Computed properties of Ag12Sn3Au (Fmm2)

Ag12Sn3Au was modelled from Ag3In (Pmmn) by replacing 25% of the In by Au in an ordered pattern, then replacing In by Sn.

How was it computed?
Structure relaxed by r2SCAN in our DFT code. Relaxed separately: PBEsol (our DFT code) and the machine-learned potential PET-MAD-S 1.6.

Computing times, on virtual CPUs of a shared AMD EPYC server
Method | k-points | One run
r2SCAN (our DFT code) | 6×6×6 | 2.6 min on 2 CPUs
r2SCAN (VASP) | 6×6×6 | not given
PBEsol (our DFT code) | 6×6×6 | 2.1 min on 2 CPUs
r2SCAN (our DFT code, second run) | 6×6×6 | 2.1 min on 2 CPUs
HSE06 (our DFT code) | 6×6×6 | 1.7 min on 16 CPUs
PET-MAD-S 1.6 | n/a | under 1 s on 1 CPU
One run is the wall time to compute the 16-atom cell from scratch, at fixed geometry with those k-points, plus any analysis of its bands, orbitals and charges, which differs between methods.

The density of states is a broadened average over interpolated bands, and can be 20% or more from the value at the Fermi level itself. A review of the runs doubts the density of states, as the average over energy may be far from the value at the Fermi level itself, and can even change the other way.

Where are the atoms?
The crystal is orthorhombic (Fmm2). Its primitive cell in fractional coordinates:
a, b, c = 7.042, 7.042, 7.651 Å; α, β, γ = 64.68°, 115.32°, 85.96°
Ag 0.4181 0.4104 0.5077
Ag 0.9104 0.9181 0.4923
Ag 0.5881 0.5808 0
Ag 0.0808 0.0881 0
Ag 0.2986 0.042 0.7566
Ag 0.7902 0.5428 0.7473
Ag 0.7067 0.9578 0.7523
Ag 0.2101 0.4544 0.7523
Ag 0.0428 0.2902 0.2527
Ag 0.542 0.7986 0.2434
Ag 0.4578 0.2067 0.2477
Ag 0.9544 0.7101 0.2477
Au 0.667 0.167 0
Sn 0.1645 0.6645 0
Sn 0.3344 0.8344 0.5
Sn 0.8344 0.3344 0.5

What does the calculation predict?
Property | r2SCAN | PBEsol | PET-MAD-S 1.6
Formation energy (eV/atom) | 0.004 | −0.047 | 0.014
Volume per atom (Å³) | 18.42 | 17.76 | 18.49
Bulk modulus (GPa) | n/a | n/a | 81
Density of states within 0.4 eV of E_F (states/eV per atom) | 0.28 | 0.29 | n/a

It has no band gap in r2SCAN. It has none in HSE06 either.

What is known of its stability?
At 0 K, PET-MAD-S 1.6 finds no imaginary vibration at the zone centre.